Crystal record: Zn3CdO4 (Pmmm)

This crystal was modelled from Mg3CdO4 (Pmmm) by replacing Mg by Zn.

Method
Our DFT code relaxed the cell in HSE06, with our DFT code's soft PAW datasets, plane waves to 420 eV, Gaussian smearing of 0.1 eV. That geometry also served for RPA@r2SCAN (VASP). A copy was also relaxed with r2SCAN (our DFT code).

Computing times, on virtual CPUs of a shared AMD EPYC server
Method | k-points | One run
HSE06 (our DFT code) | 12×9×6 | 36 s on 8 CPUs
HSE06 (VASP) | 5×4×3 | not given
r2SCAN (our DFT code) | 13×9×6 | 52 s on 1 CPU
r2SCAN (our DFT code, second run) | 13×9×6 | 32 s on 1 CPU
RPA@r2SCAN (VASP) | n/a | not given
One run is the wall time to compute the 8-atom cell from scratch, at fixed geometry with those k-points, plus any analysis of its bands, orbitals and charges, which differs between methods. Semilocal runs correct the energies, forces and stresses of HSE06 (VASP) for a coarse k-mesh, and a single run's time leaves them out. The RPA's time for a cell covers about twenty starts of its program, on the primitive cell and several k-meshes, which count as one run.

A machine-learned potential finds that this structure, once disturbed, distorts and gains at least 12 meV per atom. The RPA's numerical error is about 5 meV per atom in a crystal with a clear gap and 15 in one without, or at times three times that, so it doesn't resolve smaller differences.

Properties
Property | HSE06 | r2SCAN | RPA@r2SCAN
Band gap (eV) | 1.61 | 0.63 | n/a
Formation energy (eV/atom) | −1.264 | −1.406 | −1.503
Volume per atom (Å³) | 10.64 | 10.60 | n/a

In HSE06 the gap is indirect; the conduction edge is mainly Zn s and O s. VdW-DF2 in the program VASP disagrees on the volume per atom, giving 11.87 Å³. All-electron LDA (VWN) in the program FLEUR disagrees on the band gap, giving 0.00 eV.

Stability
At 0 K, PBEsol in our DFT code finds it unstable, with imaginary vibration at the zone centre (down to 135i cm⁻¹).

Structure
The crystal is orthorhombic (Pmmm). Its primitive cell in POSCAR format:
Zn3CdO4
1.0
3.0813 0 0
0 0 -4.4309
0 6.2325 0
O Zn Cd
4 3 1
Direct
0 0.5 0
0 0.5 0.5
0.5 0 0.2268
0.5 0 0.7732
0 0 0
0.5 0.5 0.2394
0.5 0.5 0.7606
0 0 0.5